Pb2Cd2SnS5 (I4mm)

The starting structure is that of Pb4SnS5 (I4/mmm), with 1/2 of the Pb replaced by Cd in one ordered arrangement.

The geometry is from HSE06 (VASP, 450 eV cutoff) under symmetry constraints. Values from r2SCAN (VASP) follow a separate relaxation.

Computing times, on virtual CPUs of a shared Intel Xeon server
Method | k-points | One run
HSE06 (VASP) | 3×3×3 | 7.2 min on 8 CPUs
r2SCAN (VASP) | 6×6×6 | 4.2 min on 2 CPUs
r2SCANh (VASP) | 4×4×4 | 11 min on 16 CPUs
One run is the wall time to compute the 10-atom cell from scratch, at fixed geometry with those k-points, plus any analysis of its bands, orbitals and charges, which differs between methods. Semilocal runs correct the energies, forces and stresses of HSE06 (VASP) for a coarse k-mesh, and a single run's time leaves them out.

A machine-learned potential finds that this structure, once disturbed, distorts and gains at least 17 meV per atom. Spin-orbit coupling is left out of the properties listed below, though the crystal holds Pb. The formation energy's elemental references include the S8 molecule. The HSE06 k-mesh is coarse, which can put its gap about 0.1 eV off.

The crystal is tetragonal (I4mm). Its primitive cell in JSON:
{"lattice_angstrom": [[0.5744, -2.8403, 2.8978], [-0.5744, 2.8403, 2.8978], [-13.5384, -5.6945, 0.0]], "species": ["S", "S", "S", "S", "S", "Cd", "Cd", "Sn", "Pb", "Pb"], "fractional": [[0.4857, 0.5143, 0.0286], [0.7024, 0.2976, 0.5951], [0.1148, 0.8852, 0.7704], [0.9003, 0.0997, 0.1994], [0.3012, 0.6988, 0.3976], [0.3961, 0.6039, 0.2079], [0.2037, 0.7963, 0.5926], [0.9912, 0.0088, 0.0177], [0.7997, 0.2003, 0.4007], [0.6049, 0.3951, 0.7901]]}

At 0 K, the machine-learned potential PET-OMAD-S finds it unstable, with imaginary vibration at the zone centre (down to 29i cm⁻¹).

Method | Band gap (eV) | Formation energy (eV/atom) | Volume per atom (Å³) | Harmonic-mean hole mass (m_e)
HSE06 | 0.65 | −0.501 | 24.18 | n/a
r2SCAN | 0.34 | −0.601 | 24.19 | 0.27

PBEsol in the program VASP disagrees on the band gap, giving 0.00 eV. GAM in the program VASP disagrees on the volume per atom, giving 26.42 Å³. mBJ in the program VASP has no result, as it failed a test of convergence.